Relaxed structures: Au4AgZn2Al

One point defect at a time was put into Au4AgZn2Al: Au-on-Zn antisite; Au-on-Ag antisite. The perfect cell has 32 atoms. Its lattice was held, and the atoms relaxed.

A neutral Au-on-Ag antisite in Au4AgZn2Al (R-3m), 32-atom cell, relaxed in r2SCAN:
{"group": "R-3m", "cell": {"a": 8.977, "c": 22.343}, "sites": [["Ag", "9e", 0, 0.5, 0], ["Al", "3b", 0, 0, 0.5], ["Al", "9d", 0, 0.5, 0.5], ["Au", "3a", 0, 0, 0], ["Au", "6c", 0, 0, 0.134], ["Au", "6c", 0, 0, 0.3843], ["Au", "18h", 0, 0.5, 0.3842], ["Au", "18h", 0.0004, 0.5002, 0.132], ["Zn", "6c", 0, 0, 0.2587], ["Zn", "18h", 0.0002, 0.5001, 0.2574]]}

A neutral Au-on-Ag antisite in Au4AgZn2Al (R-3m), 32-atom cell, relaxed in PBEsol:
{"group": "R-3m", "cell": {"a": 8.921, "c": 22.141}, "sites": [["Ag", "9e", 0, 0.5, 0], ["Al", "3b", 0, 0, 0.5], ["Al", "9d", 0, 0.5, 0.5], ["Au", "3a", 0, 0, 0], ["Au", "6c", 0, 0, 0.1325], ["Au", "6c", 0, 0, 0.3833], ["Au", "18h", 0.0002, 0.5001, 0.1313], ["Au", "18h", 0.0003, 0.5002, 0.3834], ["Zn", "6c", 0, 0, 0.2578], ["Zn", "18h", 0.0004, 0.5002, 0.2571]]}
